Relaxed structures: AmP

Films of AmP were cut with (001) or (110) faces. Each has the bulk's composition, and bare surfaces. The in-plane lattice was held at the bulk's, and all atoms relaxed.

AmP (Fm-3m), spin-polarized, relaxed in PBEsol+D4 (our DFT code):
{"group": "Fm-3m", "cell": {"a": 5.565}, "sites": [["Am", "4a", 0, 0, 0], ["P", "4b", 0, 0, 0.5]]}

The (001) surface of AmP (Fm-3m), 11.3 Å film, spin-polarized, relaxed in PBEsol (our DFT code):
8
Lattice="3.9825 0 0 0 3.9825 0 0 0 21.4481" pbc="T T F"
P 0 0 6.529
Am 1.991 1.991 6.528
Am 0 0 9.315
P 1.991 1.991 9.321
P 0 0 12.127
Am 1.991 1.991 12.133
Am 0 0 14.92
P 1.991 1.991 14.919

The (001) surface of AmP (Fm-3m), 11.3 Å film, spin-polarized, relaxed in PBEsol+D4 (our DFT code):
8
Lattice="3.9348 0 0 0 3.9348 0 0 0 21.4481" pbc="T T F"
P 0 0 6.567
Am 1.967 1.967 6.558
Am 0 0 9.332
P 1.967 1.967 9.333
P 0 0 12.115
Am 1.967 1.967 12.116
Am 0 0 14.89
P 1.967 1.967 14.881

The (001) surface of AmP (Fm-3m), 11.3 Å film, spin-polarized, relaxed in r2SCAN (VASP):
8
Lattice="4.0626 0 0 0 4.0626 0 0 0 21.4481" pbc="T T F"
P 0 0 6.433
Am 2.031 2.031 6.455
Am 0 0 9.283
P 2.031 2.031 9.297
P 0 0 12.151
Am 2.031 2.031 12.165
Am 0 0 14.993
P 2.031 2.031 15.015

The (110) surface of AmP (Fm-3m), 11.9 Å film, spin-polarized, relaxed in PBEsol (our DFT code):
12
Lattice="3.9825 0 0 0 5.632 0 0 0 22.9562" pbc="T T F"
P 1.991 0 6.633
Am 1.991 2.816 6.558
Am 0 0 8.489
P 0 2.816 8.45
P 1.991 0 10.502
Am 1.991 2.816 10.476
Am 0 0 12.48
P 0 2.816 12.455
P 1.991 0 14.506
Am 1.991 2.816 14.467
P 0 2.816 16.323
Am 0 0 16.398

The (110) surface of AmP (Fm-3m), 11.9 Å film, spin-polarized, relaxed in PBEsol+D4 (our DFT code):
12
Lattice="3.9348 0 0 0 5.5647 0 0 0 22.9562" pbc="T T F"
Am 1.967 2.782 6.574
P 1.967 0 6.661
Am 0 0 8.521
P 0 2.782 8.473
P 1.967 0 10.516
Am 1.967 2.782 10.482
P 0 2.782 12.44
Am 0 0 12.474
Am 1.967 2.782 14.435
P 1.967 0 14.483
P 0 2.782 16.295
Am 0 0 16.382

The (110) surface of AmP (Fm-3m), 11.9 Å film, spin-polarized, relaxed in r2SCAN (VASP):
12
Lattice="4.0626 0 0 0 5.7453 0 0 0 22.9562" pbc="T T F"
P 2.031 0 6.522
Am 2.031 2.873 6.476
Am 0 0 8.417
P 0 2.873 8.384
P 2.031 0 10.478
Am 2.031 2.873 10.457
Am 0 0 12.499
P 0 2.873 12.478
Am 2.031 2.873 14.539
P 2.031 0 14.572
P 0 2.873 16.434
Am 0 0 16.48
